Cubic LiRhNiBi from first principles

LiRhNiBi was derived from LiRhPdBi (F-43m; itself made from LiPd2Sn by substitution) by replacing Pd by Cu, then replacing Cu by Ni.

Structure relaxed by PBEsol in the program GPAW. Relaxed separately: the machine-learned potential MACE-MPA-0 and PBE (VASP).

Computing times, on virtual CPUs of a shared server
Method | k-points | One run
PBEsol (GPAW) | 10×10×10 | 94 s on 2 CPUs
PBE (VASP) | 10×10×10 | not given
MACE-MPA-0 | n/a | under 1 s on 1 CPU
One run is the wall time to compute the 4-atom cell from scratch, at fixed geometry with those k-points, plus any analysis of its bands, orbitals and charges, which differs between methods.

A machine-learned potential finds that this structure, once disturbed, distorts and gains at least 36 meV per atom. The density of states is a broadened average over interpolated bands, and can be 20% or more from the value at the Fermi level itself. The properties listed below are for a state with no moment on Ni. The Fermi velocity is from interpolated bands, which at times puts it 10 to 20% too low.

The crystal is cubic (F-43m). Its primitive cell in POSCAR format:
LiRhNiBi
1.0
0 3.1031 3.1031
3.1031 0 3.1031
3.1031 3.1031 0
Li Rh Ni Bi
1 1 1 1
Direct
0.5 0.5 0.5
0.25 0.25 0.25
0.75 0.75 0.75
0 0 0

Property | PBEsol | MACE-MPA-0 | PBE
Formation energy (eV/atom) | −0.114 | −0.138 | n/a
Volume per atom (Å³) | 14.94 | 15.61 | 15.54
Bulk modulus (GPa) | n/a | 101 | n/a
Density of states at E_F (states/eV per atom) | 0.81 | n/a | 0.87
Mean Fermi velocity (10⁵ m/s) | 3.8 | n/a | 3.5

It has no band gap in PBEsol, and the states at the Fermi level are mainly Rh d and Ni d.

At 0 K, MACE-MPA-0 finds no imaginary vibration in a supercell of 32 atoms.